Relaxed structures: Au2Bi

In Au2Bi, one Bi atom in 8 was replaced by Ga, Ag or Sn. All runs used one cell of 24 atoms, in which the atoms and the lattice relaxed.

Ga substituting for Bi in Au2Bi (Fd-3m), 1 in 8, relaxed in PBE (VASP):
{"group": "P-43m", "cell": {"a": 8.056}, "sites": [["Au", "4e", 0.3746, 0.3746, 0.3746], ["Au", "12i", 0.1237, 0.1237, 0.3724], ["Bi", "3c", 0, 0.5, 0.5], ["Bi", "4e", 0.2492, 0.2492, 0.7508], ["Ga", "1a", 0, 0, 0]]}

Ag substituting for Bi in Au2Bi (Fd-3m), 1 in 8, relaxed in PBE (VASP):
{"group": "P-43m", "cell": {"a": 8.04}, "sites": [["Ag", "1a", 0, 0, 0], ["Au", "4e", 0.3747, 0.3747, 0.3747], ["Au", "12i", 0.1227, 0.1227, 0.3703], ["Bi", "3c", 0, 0.5, 0.5], ["Bi", "4e", 0.2471, 0.2471, 0.7529]]}

Sn substituting for Bi in Au2Bi (Fd-3m), 1 in 8, relaxed in PBE (VASP):
{"group": "P-43m", "cell": {"a": 8.072}, "sites": [["Au", "4e", 0.3749, 0.3749, 0.3749], ["Au", "12i", 0.1248, 0.1248, 0.3745], ["Bi", "3c", 0, 0.5, 0.5], ["Bi", "4e", 0.2486, 0.2486, 0.7514], ["Sn", "1a", 0, 0, 0]]}

Sn substituting for Bi in Au2Bi (Fd-3m), 1 in 8, relaxed in r2SCAN (VASP):
{"group": "P-43m", "cell": {"a": 8.019}, "sites": [["Au", "4e", 0.375, 0.375, 0.375], ["Au", "12i", 0.1247, 0.1247, 0.3744], ["Bi", "3c", 0, 0.5, 0.5], ["Bi", "4e", 0.2483, 0.2483, 0.7517], ["Sn", "1a", 0, 0, 0]]}
